Relaxed structures: La6CoSn2

Biaxial strain was applied to La6CoSn2 in the (0001) plane. Positive strain is tensile. Indices refer to the conventional cell of the ordered crystal (P-62m). The atoms and the rest of the lattice relaxed, so that the only stress is the imposed one.

La6CoSn2 (P-62m), relaxed in r2SCAN+rVV10:
{"group": "P-62m", "cell": {"a": 8.414, "c": 4.442}, "sites": [["Co", "1a", 0, 0, 0], ["La", "3f", 0, 0.4212, 0], ["La", "3g", 0, 0.7791, 0.5], ["Sn", "2d", "1/3", "2/3", 0.5]]}

La6CoSn2 (P-62m), relaxed in HSE06:
{"group": "P-62m", "cell": {"a": 8.475, "c": 4.473}, "sites": [["Co", "1a", 0, 0, 0], ["La", "3f", 0, 0.4333, 0], ["La", "3g", 0, 0.781, 0.5], ["Sn", "2d", "1/3", "2/3", 0.5]]}

La6CoSn2 (P-62m), -1.5% biaxial strain in the (0001) plane, relaxed in r2SCAN:
{"group": "P-62m", "cell": {"a": 8.337, "c": 4.551}, "sites": [["Co", "1a", 0, 0, 0], ["La", "3f", 0, 0.4245, 0], ["La", "3g", 0, 0.78, 0.5], ["Sn", "2d", "1/3", "2/3", 0.5]]}

La6CoSn2 (P-62m), -1.5% biaxial strain in the (0001) plane, relaxed in PBEsol:
{"group": "P-62m", "cell": {"a": 8.242, "c": 4.38}, "sites": [["Co", "1a", 0, 0, 0], ["La", "3f", 0, 0.4154, 0], ["La", "3g", 0, 0.7752, 0.5], ["Sn", "2d", "1/3", "2/3", 0.5]]}

La6CoSn2 (P-62m), -1.5% biaxial strain in the (0001) plane, relaxed in r2SCAN+rVV10:
{"group": "P-62m", "cell": {"a": 8.288, "c": 4.517}, "sites": [["Co", "1a", 0, 0, 0], ["La", "3f", 0, 0.4227, 0], ["La", "3g", 0, 0.7793, 0.5], ["Sn", "2d", "1/3", "2/3", 0.5]]}

La6CoSn2 (P-62m), -1.5% biaxial strain in the (0001) plane, relaxed in HSE06:
{"group": "P-62m", "cell": {"a": 8.348, "c": 4.543}, "sites": [["Co", "1a", 0, 0, 0], ["La", "3f", 0, 0.4361, 0], ["La", "3g", 0, 0.7809, 0.5], ["Sn", "2d", "1/3", "2/3", 0.5]]}

La6CoSn2 (P-62m), -0.75% biaxial strain in the (0001) plane, relaxed in r2SCAN:
{"group": "P-62m", "cell": {"a": 8.4, "c": 4.512}, "sites": [["Co", "1a", 0, 0, 0], ["La", "3f", 0, 0.4236, 0], ["La", "3g", 0, 0.7799, 0.5], ["Sn", "2d", "1/3", "2/3", 0.5]]}

La6CoSn2 (P-62m), -0.75% biaxial strain in the (0001) plane, relaxed in PBEsol:
{"group": "P-62m", "cell": {"a": 8.305, "c": 4.345}, "sites": [["Co", "1a", 0, 0, 0], ["La", "3f", 0, 0.415, 0], ["La", "3g", 0, 0.7748, 0.5], ["Sn", "2d", "1/3", "2/3", 0.5]]}

La6CoSn2 (P-62m), -0.75% biaxial strain in the (0001) plane, relaxed in r2SCAN+rVV10:
{"group": "P-62m", "cell": {"a": 8.351, "c": 4.477}, "sites": [["Co", "1a", 0, 0, 0], ["La", "3f", 0, 0.4218, 0], ["La", "3g", 0, 0.7791, 0.5], ["Sn", "2d", "1/3", "2/3", 0.5]]}

La6CoSn2 (P-62m), -0.75% biaxial strain in the (0001) plane, relaxed in HSE06:
{"group": "P-62m", "cell": {"a": 8.412, "c": 4.511}, "sites": [["Co", "1a", 0, 0, 0], ["La", "3f", 0, 0.4351, 0], ["La", "3g", 0, 0.781, 0.5], ["Sn", "2d", "1/3", "2/3", 0.5]]}

La6CoSn2 (P-62m), +0.75% biaxial strain in the (0001) plane, relaxed in r2SCAN:
{"group": "P-62m", "cell": {"a": 8.527, "c": 4.443}, "sites": [["Co", "1a", 0, 0, 0], ["La", "3f", 0, 0.4226, 0], ["La", "3g", 0, 0.7799, 0.5], ["Sn", "2d", "1/3", "2/3", 0.5]]}

La6CoSn2 (P-62m), +0.75% biaxial strain in the (0001) plane, relaxed in PBEsol:
{"group": "P-62m", "cell": {"a": 8.43, "c": 4.263}, "sites": [["Co", "1a", 0, 0, 0], ["La", "3f", 0, 0.4135, 0], ["La", "3g", 0, 0.7738, 0.5], ["Sn", "2d", "1/3", "2/3", 0.5]]}

La6CoSn2 (P-62m), +0.75% biaxial strain in the (0001) plane, relaxed in r2SCAN+rVV10:
{"group": "P-62m", "cell": {"a": 8.477, "c": 4.409}, "sites": [["Co", "1a", 0, 0, 0], ["La", "3f", 0, 0.4209, 0], ["La", "3g", 0, 0.7791, 0.5], ["Sn", "2d", "1/3", "2/3", 0.5]]}

La6CoSn2 (P-62m), +0.75% biaxial strain in the (0001) plane, relaxed in HSE06:
{"group": "P-62m", "cell": {"a": 8.539, "c": 4.442}, "sites": [["Co", "1a", 0, 0, 0], ["La", "3f", 0, 0.4325, 0], ["La", "3g", 0, 0.7812, 0.5], ["Sn", "2d", "1/3", "2/3", 0.5]]}

La6CoSn2 (P-62m), +1.5% biaxial strain in the (0001) plane, relaxed in r2SCAN:
{"group": "P-62m", "cell": {"a": 8.591, "c": 4.412}, "sites": [["Co", "1a", 0, 0, 0], ["La", "3f", 0, 0.4224, 0], ["La", "3g", 0, 0.7801, 0.5], ["Sn", "2d", "1/3", "2/3", 0.5]]}

La6CoSn2 (P-62m), +1.5% biaxial strain in the (0001) plane, relaxed in PBEsol:
{"group": "P-62m", "cell": {"a": 8.493, "c": 4.217}, "sites": [["Co", "1a", 0, 0, 0], ["La", "3f", 0, 0.4128, 0], ["La", "3g", 0, 0.7731, 0.5], ["Sn", "2d", "1/3", "2/3", 0.5]]}

La6CoSn2 (P-62m), +1.5% biaxial strain in the (0001) plane, relaxed in r2SCAN+rVV10:
{"group": "P-62m", "cell": {"a": 8.54, "c": 4.378}, "sites": [["Co", "1a", 0, 0, 0], ["La", "3f", 0, 0.4206, 0], ["La", "3g", 0, 0.7792, 0.5], ["Sn", "2d", "1/3", "2/3", 0.5]]}

La6CoSn2 (P-62m), +1.5% biaxial strain in the (0001) plane, relaxed in HSE06:
{"group": "P-62m", "cell": {"a": 8.603, "c": 4.415}, "sites": [["Co", "1a", 0, 0, 0], ["La", "3f", 0, 0.4321, 0], ["La", "3g", 0, 0.7814, 0.5], ["Sn", "2d", "1/3", "2/3", 0.5]]}

La6CoSn2 (P-62m), +1.5% biaxial strain in the (0001) plane, other dimensions held, relaxed in r2SCAN:
{"group": "P-62m", "cell": {"a": 8.591, "c": 4.475}, "sites": [["Co", "1a", 0, 0, 0], ["La", "3f", 0, 0.4241, 0], ["La", "3g", 0, 0.7806, 0.5], ["Sn", "2d", "1/3", "2/3", 0.5]]}

La6CoSn2 (P-62m), +1.5% biaxial strain in the (0001) plane, other dimensions held, relaxed in PBEsol:
{"group": "P-62m", "cell": {"a": 8.493, "c": 4.308}, "sites": [["Co", "1a", 0, 0, 0], ["La", "3f", 0, 0.4152, 0], ["La", "3g", 0, 0.7745, 0.5], ["Sn", "2d", "1/3", "2/3", 0.5]]}

La6CoSn2 (P-62m), +1.5% biaxial strain in the (0001) plane, other dimensions held, relaxed in r2SCAN+rVV10:
{"group": "P-62m", "cell": {"a": 8.54, "c": 4.442}, "sites": [["Co", "1a", 0, 0, 0], ["La", "3f", 0, 0.4226, 0], ["La", "3g", 0, 0.7798, 0.5], ["Sn", "2d", "1/3", "2/3", 0.5]]}

La6CoSn2 (P-62m), +1.5% biaxial strain in the (0001) plane, other dimensions held, relaxed in HSE06:
{"group": "P-62m", "cell": {"a": 8.603, "c": 4.472}, "sites": [["Co", "1a", 0, 0, 0], ["La", "3f", 0, 0.4335, 0], ["La", "3g", 0, 0.7818, 0.5], ["Sn", "2d", "1/3", "2/3", 0.5]]}
